Relaxed structures: Sc4CP2

Films of Sc4CP2 were cut with (010) or (100) faces. Each has the bulk's composition, and bare surfaces. Indices refer to the conventional cell of the ordered crystal (Pbam). The in-plane lattice was held at the bulk's, and all atoms relaxed.

Sc4CP2 (Pbam), relaxed in PBEsol:
{"group": "Pbam", "cell": {"a": 6.449, "b": 10.334, "c": 3.65}, "sites": [["C", "2a", 0, 0, 0], ["P", "4h", 0.0854, 0.6808, 0.5], ["Sc", "4g", 0.1272, 0.1969, 0], ["Sc", "4h", 0.217, 0.947, 0.5]]}

The (010) surface of Sc4CP2 (Pbam), 15.5 Å film, relaxed in r2SCAN:
21
Lattice="3.6928 0 0 0 6.4966 0 0 0 27.4018" pbc="T T F"
Sc 0 2.19 6.481
P 1.846 0.536 6.705
Sc 1.846 4.759 7.998
C 0 3.341 8.363
Sc 1.846 1.884 9.049
P 1.846 5.949 10.397
Sc 0 4.058 10.509
Sc 0 0.827 11.656
P 1.846 2.701 11.805
Sc 1.846 5.078 13.146
C 0 0 13.701
Sc 1.846 1.419 14.256
P 1.846 3.795 15.597
Sc 0 5.67 15.746
Sc 0 2.439 16.893
P 1.846 0.548 17.005
Sc 1.846 4.613 18.352
C 0 3.156 19.039
Sc 1.846 1.738 19.404
P 1.846 5.96 20.697
Sc 0 4.306 20.921

The (010) surface of Sc4CP2 (Pbam), 15.5 Å film, relaxed in PBEsol:
21
Lattice="3.6495 0 0 0 6.4486 0 0 0 27.4018" pbc="T T F"
Sc 0 2.196 6.544
P 1.825 0.537 6.779
Sc 1.825 4.723 8.057
C 0 3.315 8.419
Sc 1.825 1.868 9.099
P 1.825 5.907 10.432
Sc 0 4.041 10.551
Sc 0 0.828 11.674
P 1.825 2.68 11.817
Sc 1.825 5.044 13.15
C 0 0 13.701
Sc 1.825 1.405 14.252
P 1.825 3.769 15.585
Sc 0 5.621 15.727
Sc 0 2.408 16.851
P 1.825 0.542 16.97
Sc 1.825 4.58 18.303
C 0 3.133 18.983
Sc 1.825 1.725 19.345
P 1.825 5.911 20.623
Sc 0 4.253 20.858

The (100) surface of Sc4CP2 (Pbam), 12.9 Å film, relaxed in r2SCAN:
28
Lattice="10.4441 0 0 0 3.6928 0 0 0 25.4734" pbc="T T F"
Sc 9.731 1.846 6.643
Sc 2.039 0 7.066
P 7.26 1.846 7.356
C 10.422 0 7.856
P 3.165 1.846 8.418
Sc 8.371 0 8.758
Sc 0.578 1.846 9.311
Sc 5.709 1.846 9.492
Sc 3.168 0 10.281
P 8.683 1.846 10.66
C 5.304 0 10.959
P 1.899 1.846 11.696
Sc 7.303 0 11.913
Sc 4.7 1.846 12.424
Sc 9.922 1.846 13.05
Sc 2.081 0 13.561
P 7.121 1.846 13.777
C 0.082 0 14.514
P 3.461 1.846 14.814
Sc 8.39 0 15.193
Sc 0.487 1.846 15.981
Sc 5.8 1.846 16.163
Sc 3.149 0 16.716
P 8.387 1.846 17.055
C 5.2 0 17.618
P 2.038 1.846 18.117
Sc 7.261 0 18.408
Sc 4.509 1.846 18.83

The (100) surface of Sc4CP2 (Pbam), 12.9 Å film, relaxed in PBEsol:
28
Lattice="10.3347 0 0 0 3.6495 0 0 0 25.4734" pbc="T T F"
Sc 9.621 1.825 6.696
Sc 2.035 0 7.11
P 7.159 1.825 7.38
C 10.323 0 7.876
P 3.141 1.825 8.454
Sc 8.278 0 8.785
Sc 0.574 1.825 9.339
Sc 5.666 1.825 9.545
Sc 3.131 0 10.297
P 8.581 1.825 10.659
C 5.237 0 10.996
P 1.882 1.825 11.703
Sc 7.229 0 11.924
Sc 4.653 1.825 12.437
Sc 9.82 1.825 13.037
Sc 2.061 0 13.55
P 7.049 1.825 13.771
C 0.07 0 14.477
P 3.414 1.825 14.814
Sc 8.298 0 15.177
Sc 0.498 1.825 15.929
Sc 5.742 1.825 16.134
Sc 3.11 0 16.689
P 8.308 1.825 17.02
C 5.155 0 17.597
P 1.992 1.825 18.094
Sc 7.203 0 18.364
Sc 4.454 1.825 18.778
